Relaxed structures: Pd3In

In Pd3In, one Pd atom in 24 (site 1 of 2) was replaced by Er or Lu. All runs used one cell of 32 atoms, in which the atoms and the lattice relaxed.

Pd3In (I4/mmm), relaxed in PBEsol:
{"group": "I4/mmm", "cell": {"a": 4.085, "c": 7.5}, "sites": [["In", "2b", 0, 0, 0.5], ["Pd", "2a", 0, 0, 0], ["Pd", "4d", 0, 0.5, 0.25]]}

Er substituting for Pd (site 1 of 2) in Pd3In (I4/mmm), 1 in 24, spin-polarized, relaxed in PBEsol:
{"group": "I4/mmm", "cell": {"a": 8.219, "c": 15.103}, "sites": [["Er", "2a", 0, 0, 0], ["In", "4d", 0, 0.5, 0.25], ["In", "4e", 0, 0, 0.2475], ["In", "8h", 0.2374, 0.2374, 0.5], ["Pd", "2b", 0, 0, 0.5], ["Pd", "4c", 0, 0.5, 0], ["Pd", "8f", 0.25, 0.25, 0.25], ["Pd", "16n", 0, 0.2499, 0.3721], ["Pd", "16n", 0, 0.253, 0.1231]]}

Lu substituting for Pd (site 1 of 2) in Pd3In (I4/mmm), 1 in 24, relaxed in PBEsol:
{"group": "I4/mmm", "cell": {"a": 8.212, "c": 15.085}, "sites": [["In", "4d", 0, 0.5, 0.25], ["In", "4e", 0, 0, 0.248], ["In", "8h", 0.2377, 0.2377, 0.5], ["Lu", "2a", 0, 0, 0], ["Pd", "2b", 0, 0, 0.5], ["Pd", "4c", 0, 0.5, 0], ["Pd", "8f", 0.25, 0.25, 0.25], ["Pd", "16n", 0, 0.2504, 0.3722], ["Pd", "16n", 0, 0.2511, 0.1223]]}

Lu substituting for Pd (site 1 of 2) in Pd3In (I4/mmm), 1 in 24, relaxed in r2SCAN:
{"group": "I4/mmm", "cell": {"a": 8.291, "c": 15.13}, "sites": [["In", "4d", 0, 0.5, 0.25], ["In", "4e", 0, 0, 0.248], ["In", "8h", 0.237, 0.237, 0.5], ["Lu", "2a", 0, 0, 0], ["Pd", "2b", 0, 0, 0.5], ["Pd", "4c", 0, 0.5, 0], ["Pd", "8f", 0.25, 0.25, 0.25], ["Pd", "16n", 0, 0.2505, 0.3719], ["Pd", "16n", 0, 0.2506, 0.122]]}

Lu substituting for Pd (site 1 of 2) in Pd3In (I4/mmm), 1 in 24, relaxed in HSE06:
{"group": "I4/mmm", "cell": {"a": 8.326, "c": 15.064}, "sites": [["In", "4d", 0, 0.5, 0.25], ["In", "4e", 0, 0, 0.2487], ["In", "8h", 0.236, 0.236, 0.5], ["Lu", "2a", 0, 0, 0], ["Pd", "2b", 0, 0, 0.5], ["Pd", "4c", 0, 0.5, 0], ["Pd", "8f", 0.25, 0.25, 0.25], ["Pd", "16n", 0, 0.2499, 0.1217], ["Pd", "16n", 0, 0.2509, 0.3719]]}
